Relaxed structures: LiCoO2

Superlattices of LiCoO2 and NaCoO2 were built with (0001) interfaces. Each has n planes of Li and then n of Na, and n was varied. Each stands free: its atoms and lattice relaxed, so the two kinds of layer share one in-plane lattice. The two pure crystals are given unstrained, in the same structure.

NaLiCo2O4 (R-3m), 1 + 1 superlattice, relaxed in PBE (CP2K):
{"group": "R-3m", "cell": {"a": 2.896, "c": 29.812}, "sites": [["Co", "6c", 0, 0, 0.2448], ["Li", "3b", 0, 0, 0.5], ["Na", "3a", 0, 0, 0], ["O", "6c", 0, 0, 0.1222], ["O", "6c", 0, 0, 0.3883]]}

NaLiCo2O4 (R-3m), 2 + 2 superlattice, relaxed in PBEsol (Quantum ESPRESSO):
{"group": "R-3m", "cell": {"a": 2.853, "c": 58.562}, "sites": [["Co", "3a", 0, 0, 0], ["Co", "3b", 0, 0, 0.5], ["Co", "6c", 0, 0, 0.2554], ["Li", "6c", 0, 0, 0.3723], ["Na", "6c", 0, 0, 0.1223], ["O", "6c", 0, 0, 0.0612], ["O", "6c", 0, 0, 0.1833], ["O", "6c", 0, 0, 0.3165], ["O", "6c", 0, 0, 0.428]]}
